Relaxed structures: Sc3RhGa2

One point defect at a time was put into Sc3RhGa2: Ga vacancy; Sc-on-Ga antisite; Sc-on-Rh antisite. The perfect cell has 24 atoms. Its lattice was held, and the atoms relaxed.

A neutral Ga vacancy in Sc3RhGa2 (P4/mmm), 24-atom cell, relaxed in r2SCAN (doubtful: the result may have an error that comes from the set-up or the analysis):
{"group": "I4mm", "cell": {"a": 6.62, "c": 19.666}, "sites": [["Ga", "2a", 0, 0, 0.1693], ["Ga", "2a", 0, 0, 0.6616], ["Ga", "2a", 0, 0, 0.8399], ["Ga", "4b", 0, 0.5, 0.1644], ["Ga", "4b", 0, 0.5, 0.3359], ["Rh", "2a", 0, 0, 0.5072], ["Rh", "2a", 0, 0, 0.9897], ["Rh", "4b", 0, 0.5, 0.4997], ["Sc", "8c", 0.2426, 0.2426, 0.4201], ["Sc", "8c", 0.2468, 0.2468, 0.0772], ["Sc", "8c", 0.2478, 0.2478, 0.2517]]}

A neutral Ga vacancy in Sc3RhGa2 (P4/mmm), 24-atom cell, relaxed in PBEsol (doubtful: the result may have an error that comes from the set-up or the analysis):
{"group": "I4mm", "cell": {"a": 6.564, "c": 19.495}, "sites": [["Ga", "2a", 0, 0, 0.1686], ["Ga", "2a", 0, 0, 0.6625], ["Ga", "2a", 0, 0, 0.8393], ["Ga", "4b", 0, 0.5, 0.1647], ["Ga", "4b", 0, 0.5, 0.3358], ["Rh", "2a", 0, 0, 0.5077], ["Rh", "2a", 0, 0, 0.9898], ["Rh", "4b", 0, 0.5, 0.4993], ["Sc", "8c", 0.2424, 0.2424, 0.4198], ["Sc", "8c", 0.2465, 0.2465, 0.252], ["Sc", "8c", 0.2471, 0.2471, 0.0772]]}

A neutral Sc-on-Ga antisite in Sc3RhGa2 (P4/mmm), 24-atom cell, relaxed in r2SCAN (doubtful: the result may have an error that comes from the set-up or the analysis):
{"group": "I4mm", "cell": {"a": 6.62, "c": 19.666}, "sites": [["Ga", "2a", 0, 0, 0.1762], ["Ga", "2a", 0, 0, 0.6544], ["Ga", "2a", 0, 0, 0.8405], ["Ga", "4b", 0, 0.5, 0.1616], ["Ga", "4b", 0, 0.5, 0.3352], ["Rh", "2a", 0, 0, 0.5009], ["Rh", "2a", 0, 0, 0.995], ["Rh", "4b", 0, 0.5, 0.004], ["Sc", "2a", 0, 0, 0.3303], ["Sc", "8c", 0.2373, 0.2373, 0.7471], ["Sc", "8c", 0.2449, 0.2449, 0.0786], ["Sc", "8c", 0.2476, 0.2476, 0.9246]]}

A neutral Sc-on-Ga antisite in Sc3RhGa2 (P4/mmm), 24-atom cell, relaxed in PBEsol (doubtful: the result may have an error that comes from the set-up or the analysis):
{"group": "I4mm", "cell": {"a": 6.564, "c": 19.495}, "sites": [["Ga", "2a", 0, 0, 0.1754], ["Ga", "2a", 0, 0, 0.6549], ["Ga", "2a", 0, 0, 0.8406], ["Ga", "4b", 0, 0.5, 0.1617], ["Ga", "4b", 0, 0.5, 0.3352], ["Rh", "2a", 0, 0, 0.5021], ["Rh", "2a", 0, 0, 0.9947], ["Rh", "4b", 0, 0.5, 0.0038], ["Sc", "2a", 0, 0, 0.33], ["Sc", "8c", 0.2379, 0.2379, 0.7473], ["Sc", "8c", 0.2451, 0.2451, 0.0785], ["Sc", "8c", 0.2486, 0.2486, 0.9244]]}

A neutral Sc-on-Rh antisite in Sc3RhGa2 (P4/mmm), 24-atom cell, relaxed in r2SCAN:
{"group": "I4/mmm", "cell": {"a": 6.62, "c": 19.666}, "sites": [["Ga", "4e", 0, 0, 0.1712], ["Ga", "4e", 0, 0, 0.3426], ["Ga", "8g", 0, 0.5, 0.1655], ["Rh", "2a", 0, 0, 0], ["Rh", "4c", 0, 0.5, 0], ["Sc", "2b", 0, 0, 0.5], ["Sc", "8f", 0.25, 0.25, 0.25], ["Sc", "16m", 0.2391, 0.2391, 0.0812]]}

A neutral Sc-on-Rh antisite in Sc3RhGa2 (P4/mmm), 24-atom cell, relaxed in PBEsol:
{"group": "I4/mmm", "cell": {"a": 6.564, "c": 19.495}, "sites": [["Ga", "4e", 0, 0, 0.171], ["Ga", "4e", 0, 0, 0.3419], ["Ga", "8g", 0, 0.5, 0.1656], ["Rh", "2a", 0, 0, 0], ["Rh", "4c", 0, 0.5, 0], ["Sc", "2b", 0, 0, 0.5], ["Sc", "8f", 0.25, 0.25, 0.25], ["Sc", "16m", 0.2399, 0.2399, 0.081]]}
